Relaxed structures: Pt2CuAl

The crystal structure of Pt2CuAl was changed from P4/mmm to Pmmm or Cmmm. The composition was held, and the atoms and the lattice relaxed within each structure's symmetry.

Pt2CuAl (P4/mmm), relaxed in r2SCAN+D3(BJ)-ATM (our DFT code):
{"group": "P4/mmm", "cell": {"a": 3.961, "c": 3.482}, "sites": [["Al", "1c", 0.5, 0.5, 0], ["Cu", "1a", 0, 0, 0], ["Pt", "2e", 0, 0.5, 0.5]]}

Pt2CuAl (P4/mmm), relaxed in TM (VASP):
{"group": "P4/mmm", "cell": {"a": 3.946, "c": 3.486}, "sites": [["Al", "1c", 0.5, 0.5, 0], ["Cu", "1a", 0, 0, 0], ["Pt", "2e", 0, 0.5, 0.5]]}

Pt2CuAl (P4/mmm), relaxed in HSE06 (our DFT code):
{"group": "P4/mmm", "cell": {"a": 3.976, "c": 3.485}, "sites": [["Al", "1c", 0.5, 0.5, 0], ["Cu", "1a", 0, 0, 0], ["Pt", "2e", 0, 0.5, 0.5]]}

Pt2CuAl (Pmmm), relaxed in PBEsol (our DFT code):
{"group": "Pmmm", "cell": {"a": 2.826, "b": 3.434, "c": 5.61}, "sites": [["Al", "1h", 0.5, 0.5, 0.5], ["Cu", "1f", 0.5, 0.5, 0], ["Pt", "2q", 0, 0, 0.2504]]}

Pt2CuAl (Pmmm), relaxed in LDA (VASP):
{"group": "Pmmm", "cell": {"a": 2.813, "b": 3.407, "c": 5.582}, "sites": [["Al", "1h", 0.5, 0.5, 0.5], ["Cu", "1f", 0.5, 0.5, 0], ["Pt", "2q", 0, 0, 0.25]]}

Pt2CuAl (Pmmm), relaxed in r2SCAN+D3(BJ)-ATM (our DFT code):
{"group": "Pmmm", "cell": {"a": 2.835, "b": 3.416, "c": 5.64}, "sites": [["Al", "1h", 0.5, 0.5, 0.5], ["Cu", "1f", 0.5, 0.5, 0], ["Pt", "2q", 0, 0, 0.2513]]}

Pt2CuAl (Pmmm), relaxed in TM (VASP):
{"group": "Pmmm", "cell": {"a": 2.824, "b": 3.422, "c": 5.617}, "sites": [["Al", "1h", 0.5, 0.5, 0.5], ["Cu", "1f", 0.5, 0.5, 0], ["Pt", "2q", 0, 0, 0.2509]]}

Pt2CuAl (Pmmm), relaxed in HSE06 (our DFT code):
{"group": "Pmmm", "cell": {"a": 2.85, "b": 3.401, "c": 5.682}, "sites": [["Al", "1h", 0.5, 0.5, 0.5], ["Cu", "1f", 0.5, 0.5, 0], ["Pt", "2q", 0, 0, 0.2537]]}

Pt2CuAl (Cmmm), relaxed in PBEsol (our DFT code):
{"group": "Cmmm", "cell": {"a": 5.572, "b": 6.918, "c": 2.834}, "sites": [["Al", "2d", 0, 0, 0.5], ["Cu", "2c", 0, 0.5, 0.5], ["Pt", "4e", 0.25, 0.25, 0]]}

Pt2CuAl (Cmmm), relaxed in LDA (VASP):
{"group": "Cmmm", "cell": {"a": 5.548, "b": 6.864, "c": 2.821}, "sites": [["Al", "2d", 0, 0, 0.5], ["Cu", "2c", 0, 0.5, 0.5], ["Pt", "4e", 0.25, 0.25, 0]]}

Pt2CuAl (Cmmm), relaxed in r2SCAN+D3(BJ)-ATM (our DFT code):
{"group": "Cmmm", "cell": {"a": 5.596, "b": 6.895, "c": 2.842}, "sites": [["Al", "2d", 0, 0, 0.5], ["Cu", "2c", 0, 0.5, 0.5], ["Pt", "4e", 0.25, 0.25, 0]]}

Pt2CuAl (Cmmm), relaxed in TM (VASP):
{"group": "Cmmm", "cell": {"a": 5.579, "b": 6.899, "c": 2.831}, "sites": [["Al", "2d", 0, 0, 0.5], ["Cu", "2c", 0, 0.5, 0.5], ["Pt", "4e", 0.25, 0.25, 0]]}

Pt2CuAl (Cmmm), relaxed in HSE06 (our DFT code):
{"group": "Cmmm", "cell": {"a": 5.63, "b": 6.874, "c": 2.858}, "sites": [["Al", "2d", 0, 0, 0.5], ["Cu", "2c", 0, 0.5, 0.5], ["Pt", "4e", 0.25, 0.25, 0]]}
